Relaxed structures: Sn2GeSiO8

In Sn2GeSiO8, every Sn atom was replaced by Zr, Hf or Pb. Each began in the structure of Sn2GeSiO8, and the atoms and the lattice relaxed within its symmetry.

Sn2GeSiO8 (C2/m), relaxed in vdW-DF-C09 (SIESTA):
{"group": "C2/m", "cell": {"a": 9.064, "b": 6.124, "c": 4.607, "beta": 91.23}, "sites": [["Ge", "2b", 0, 0.5, 0], ["O", "4i", 0.1335, 0.5, 0.313], ["O", "4i", 0.1409, 0, 0.2844], ["O", "8j", 0.0942, 0.2354, 0.8298], ["Si", "2a", 0, 0, 0], ["Sn", "4f", 0.25, 0.25, 0.5]]}

Zr2GeSiO8 (C2/m), unstable to distortion according to a learned potential, relaxed in LDA (VASP):
{"group": "C2/m", "cell": {"a": 9.157, "b": 5.987, "c": 4.595, "beta": 91.23}, "sites": [["Ge", "2b", 0, 0.5, 0], ["O", "4i", 0.1395, 0.5, 0.2931], ["O", "4i", 0.1417, 0, 0.2766], ["O", "8j", 0.0907, 0.2361, 0.8208], ["Si", "2a", 0, 0, 0], ["Zr", "4f", 0.25, 0.25, 0.5]]}

Zr2GeSiO8 (C2/m), unstable to distortion according to a learned potential, relaxed in vdW-DF-C09 (SIESTA):
{"group": "C2/m", "cell": {"a": 9.215, "b": 6.081, "c": 4.644, "beta": 91.35}, "sites": [["Ge", "2b", 0, 0.5, 0], ["O", "4i", 0.1386, 0.5, 0.2995], ["O", "4i", 0.1426, 0, 0.2791], ["O", "8j", 0.0923, 0.2339, 0.8212], ["Si", "2a", 0, 0, 0], ["Zr", "4f", 0.25, 0.25, 0.5]]}

Hf2GeSiO8 (C2/m), relaxed in LDA (VASP):
{"group": "C2/m", "cell": {"a": 9.095, "b": 5.953, "c": 4.563, "beta": 91.14}, "sites": [["Ge", "2b", 0, 0.5, 0], ["Hf", "4f", 0.25, 0.25, 0.5], ["O", "4i", 0.1404, 0.5, 0.295], ["O", "4i", 0.1428, 0, 0.2783], ["O", "8j", 0.0913, 0.2364, 0.8193], ["Si", "2a", 0, 0, 0]]}

Hf2GeSiO8 (C2/m), relaxed in vdW-DF-C09 (SIESTA):
{"group": "C2/m", "cell": {"a": 9.17, "b": 6.054, "c": 4.616, "beta": 91.31}, "sites": [["Ge", "2b", 0, 0.5, 0], ["Hf", "4f", 0.25, 0.25, 0.5], ["O", "4i", 0.1397, 0.5, 0.3004], ["O", "4i", 0.1436, 0, 0.2798], ["O", "8j", 0.0924, 0.2344, 0.8197], ["Si", "2a", 0, 0, 0]]}

Pb2GeSiO8 (C2/m), relaxed in LDA (VASP):
{"group": "C2/m", "cell": {"a": 9.205, "b": 6.143, "c": 4.664, "beta": 91.15}, "sites": [["Ge", "2b", 0, 0.5, 0], ["O", "4i", 0.13, 0.5, 0.2986], ["O", "4i", 0.1357, 0, 0.2747], ["O", "8j", 0.0905, 0.2368, 0.8343], ["Pb", "4f", 0.25, 0.25, 0.5], ["Si", "2a", 0, 0, 0]]}

Pb2GeSiO8 (C2/m), relaxed in vdW-DF-C09 (SIESTA):
{"group": "C2/m", "cell": {"a": 9.234, "b": 6.259, "c": 4.782, "beta": 91.68}, "sites": [["Ge", "2b", 0, 0.5, 0], ["O", "4i", 0.1145, 0.5, 0.3266], ["O", "4i", 0.1195, 0, 0.3023], ["O", "8j", 0.1016, 0.2353, 0.8586], ["Pb", "4f", 0.25, 0.25, 0.5], ["Si", "2a", 0, 0, 0]]}

Pb2GeSiO8 (C2/m), held on the lattice of Sn2GeSiO8, relaxed in LDA (VASP):
{"group": "C2/m", "cell": {"a": 8.997, "b": 5.985, "c": 4.518, "beta": 91.08}, "sites": [["Ge", "2b", 0, 0.5, 0], ["O", "4i", 0.1167, 0.5, 0.3242], ["O", "4i", 0.1198, 0, 0.3033], ["O", "8j", 0.1016, 0.2377, 0.855], ["Pb", "4f", 0.25, 0.25, 0.5], ["Si", "2a", 0, 0, 0]]}

Pb2GeSiO8 (C2/m), held on the lattice of Sn2GeSiO8, relaxed in vdW-DF-C09 (SIESTA):
{"group": "C2/m", "cell": {"a": 9.091, "b": 6.126, "c": 4.596, "beta": 91.19}, "sites": [["Ge", "2b", 0, 0.5, 0], ["O", "4i", 0.1095, 0.5, 0.3377], ["O", "4i", 0.1116, 0, 0.3175], ["O", "8j", 0.1069, 0.236, 0.8688], ["Pb", "4f", 0.25, 0.25, 0.5], ["Si", "2a", 0, 0, 0]]}
